Crystal record: MnRuCoSn (F-43m)

The starting structure is a calculated one from the Open Quantum Materials Database.

How was it computed?
Structure relaxed by PBEsol in our DFT code. Also run on that structure: the hybrid HSE06 (our DFT code). Relaxed separately: the machine-learned potential MACE-MPA-0 and r2SCAN (our DFT code).

Computing times, on virtual CPUs of a shared AMD EPYC server
Method | k-points | One run
PBEsol (our DFT code) | 11×11×11 | 35 s on 1 CPU
r2SCAN (our DFT code) | 11×11×11 | 31 s on 1 CPU
HSE06 (our DFT code) | 10×10×10 | 30 s on 12 CPUs
HSE12s (our DFT code) | 10×10×10 | 47 s on 12 CPUs
MACE-MPA-0 | n/a | under 1 s on 1 CPU
PBEsol+DMFT (w2dynamics) | 10×10×10 | not given
One run is the wall time to compute the 4-atom cell from scratch, at fixed geometry with those k-points, plus any analysis of its bands, orbitals and charges, which differs between methods. DMFT's k-points and times are for primitive cells, which can have fewer atoms, and one run covers its bands and all the iterations of its loop.

The formation energy's elemental references include antiferromagnetic fcc Mn. HSE06 tends to make a metal's bands too wide and its moments too large, so a GGA is often nearer to measurement. The density of states is a broadened average over interpolated bands, and can be 20% or more from the value at the Fermi level itself. Bulk MnRuCoSn was computed with parallel spins. At its relaxed geometry under PBEsol, one antiparallel start ends about 40 meV per magnetic atom higher, and no other order was tried.

Where are the atoms?
The crystal is cubic (F-43m). Its primitive cell in extended XYZ format, in Å:
4
Lattice="0 3.0231 3.0231 3.0231 0 3.0231 3.0231 3.0231 0" pbc="T T T"
Mn 0 0 0
Co 4.535 4.535 4.535
Ru 1.512 1.512 1.512
Sn 3.023 3.023 3.023

What is known of its stability?
At 0 K, PBEsol finds no imaginary vibration at the zone centre.

What does the calculation predict?
Property | PBEsol | HSE06 | MACE-MPA-0 | r2SCAN
Formation energy (eV/atom) | −0.043 | n/a | −0.084 | −0.140
Spin moment per atom (μB) | 1.02 | 1.23 | n/a | 1.12
Volume per atom (Å³) | 13.81 | n/a | 14.52 | 14.29
Bulk modulus (GPa) | 204 | n/a | 179 | 168
Density of states at E_F (states/eV per atom) | 0.75 | 0.42 | n/a | 0.67
Shear modulus (GPa) | 80 | n/a | 72 | 83
Debye temperature from elasticity (K) | 394 | n/a | 377 | 401

It has no band gap in PBEsol, and the states at the Fermi level are mainly Ru d, Co d and Mn d. It has none in HSE06 or HSE12s either. Local-orbital PBEsol in the program CP2K disagrees on the formation energy, giving 0.085 eV/atom. Dynamical mean-field theory (PBEsol+DMFT in w2dynamics; U = 7.3 eV and J = 0.88 eV on Co d; U = 6 eV and J = 0.76 eV on Mn d; U = 4.7 eV and J = 0.62 eV on Ru d) describes the paramagnet at 600 K. Such results depend on U and J. The paramagnet is a bad metal, in which d electrons of Mn scatter too strongly to form quasiparticles, so it has no mass enhancement. It has unscreened d moments of up to 3.6 μB.